Relaxed structures: LiNbO3

A uniaxial stress strained LiNbO3 along [1-100]. Positive strain is tensile. The atoms and the rest of the lattice relaxed, so that the only stress is the imposed one.

LiNbO3 (R-3c), unstable to distortion according to a learned potential, relaxed in SCAN (VASP):
{"group": "R-3c", "cell": {"a": 5.213, "c": 13.78}, "sites": [["Li", "6a", 0, 0, 0.25], ["Nb", "6b", 0, 0, 0], ["O", "18e", 0, 0.3752, 0.75]]}

LiNbO3 (R-3c), +1% uniaxial strain along [1-100], relaxed in PBEsol (VASP):
{"group": "C2/c", "cell": {"a": 9.068, "b": 5.174, "c": 5.457, "beta": 123.85}, "sites": [["Li", "4e", 0, 0.2513, 0.75], ["Nb", "4d", 0.25, 0.25, 0.5], ["O", "4e", 0, 0.1311, 0.25], ["O", "8f", 0.1904, 0.4405, 0.749]]}

LiNbO3 (R-3c), +2% uniaxial strain along [1-100], relaxed in PBEsol (VASP):
{"group": "C2/c", "cell": {"a": 9.158, "b": 5.165, "c": 5.472, "beta": 124.34}, "sites": [["Li", "4e", 0, 0.2526, 0.75], ["Nb", "4d", 0.25, 0.25, 0.5], ["O", "4e", 0, 0.1321, 0.25], ["O", "8f", 0.1908, 0.4411, 0.7478]]}

LiNbO3 (R-3c), +3% uniaxial strain along [1-100], relaxed in PBEsol (VASP):
{"group": "C2/c", "cell": {"a": 9.248, "b": 5.156, "c": 5.488, "beta": 124.82}, "sites": [["Li", "4e", 0, 0.254, 0.75], ["Nb", "4d", 0.25, 0.25, 0.5], ["O", "4e", 0, 0.1329, 0.25], ["O", "8f", 0.1911, 0.4419, 0.7465]]}

LiNbO3 (R-3c), +3% uniaxial strain along [1-100], relaxed in SCAN (VASP):
{"group": "C2/c", "cell": {"a": 9.299, "b": 5.182, "c": 5.535, "beta": 124.67}, "sites": [["Li", "4e", 0, 0.2539, 0.75], ["Nb", "4d", 0.25, 0.25, 0.5], ["O", "4e", 0, 0.1277, 0.25], ["O", "8f", 0.1884, 0.439, 0.7466]]}

LiNbO3 (R-3c), +3% uniaxial strain along [1-100], other dimensions held, relaxed in PBEsol (VASP):
{"group": "C2/c", "cell": {"a": 9.248, "b": 5.184, "c": 5.492, "beta": 124.14}, "sites": [["Li", "4e", 0, 0.2506, 0.75], ["Nb", "4d", 0.25, 0.25, 0.5], ["O", "4e", 0, 0.1381, 0.25], ["O", "8f", 0.1935, 0.4409, 0.7507]]}
